Relaxed structures: HfPdSi

The crystal structure of HfPdSi was changed from Pnma to P-62m or C2/m. The composition was held, and the atoms and the lattice relaxed within each structure's symmetry.

HfPdSi (Pnma), relaxed in SOGGA (VASP):
{"group": "Pnma", "cell": {"a": 6.509, "b": 3.834, "c": 7.505}, "sites": [["Hf", "4c", 0.0274, 0.25, 0.8214], ["Pd", "4c", 0.1424, 0.25, 0.4387], ["Si", "4c", 0.2399, 0.75, 0.6246]]}

HfPdSi (C2/m), relaxed in PBEsol (VASP):
{"group": "C2/m", "cell": {"a": 9.601, "b": 3.79, "c": 6.514, "beta": 126.63}, "sites": [["Hf", "4i", 0.069, 0, 0.3158], ["Pd", "4i", 0.1711, 0.5, 0.0787], ["Si", "4i", 0.146, 0.5, 0.6762]]}

HfPdSi (C2/m), relaxed in SOGGA (VASP):
{"group": "C2/m", "cell": {"a": 9.575, "b": 3.783, "c": 6.496, "beta": 126.64}, "sites": [["Hf", "4i", 0.0687, 0, 0.3157], ["Pd", "4i", 0.1715, 0.5, 0.0789], ["Si", "4i", 0.1461, 0.5, 0.6766]]}
